Relaxed structures: ScAl3

In ScAl3, a fraction x of the Al atoms was replaced by In. Every composition used one cell of 8 atoms with 6 of these sites, and the atoms and the lattice relaxed.

ScAl2In (P4/mmm), relaxed in PBEsol (VASP):
{"group": "P4/mmm", "cell": {"a": 4.214, "c": 4.168}, "sites": [["Al", "2e", 0, 0.5, 0.5], ["In", "1c", 0.5, 0.5, 0], ["Sc", "1a", 0, 0, 0]]}

ScAl2In (P4/mmm), relaxed in PBE (GPAW):
{"group": "P4/mmm", "cell": {"a": 4.259, "c": 4.212}, "sites": [["Al", "2e", 0, 0.5, 0.5], ["In", "1c", 0.5, 0.5, 0], ["Sc", "1a", 0, 0, 0]]}

ScAlIn2 (P4/mmm), relaxed in PBEsol (VASP):
{"group": "P4/mmm", "cell": {"a": 4.324, "c": 4.332}, "sites": [["Al", "1c", 0.5, 0.5, 0], ["In", "2e", 0, 0.5, 0.5], ["Sc", "1a", 0, 0, 0]]}

ScAlIn2 (P4/mmm), relaxed in PBE (GPAW):
{"group": "P4/mmm", "cell": {"a": 4.381, "c": 4.39}, "sites": [["Al", "1c", 0.5, 0.5, 0], ["In", "2e", 0, 0.5, 0.5], ["Sc", "1a", 0, 0, 0]]}

Sc2AlIn5 (I4/mmm), relaxed in PBEsol (VASP):
{"group": "I4/mmm", "cell": {"a": 6.209, "c": 8.789}, "sites": [["Al", "2b", 0, 0, 0.5], ["In", "2a", 0, 0, 0], ["In", "8f", 0.25, 0.25, 0.25], ["Sc", "4c", 0, 0.5, 0]]}

Sc2AlIn5 (I4/mmm), relaxed in PBE (GPAW):
{"group": "I4/mmm", "cell": {"a": 6.299, "c": 8.915}, "sites": [["Al", "2b", 0, 0, 0.5], ["In", "2a", 0, 0, 0], ["In", "8f", 0.25, 0.25, 0.25], ["Sc", "4c", 0, 0.5, 0]]}
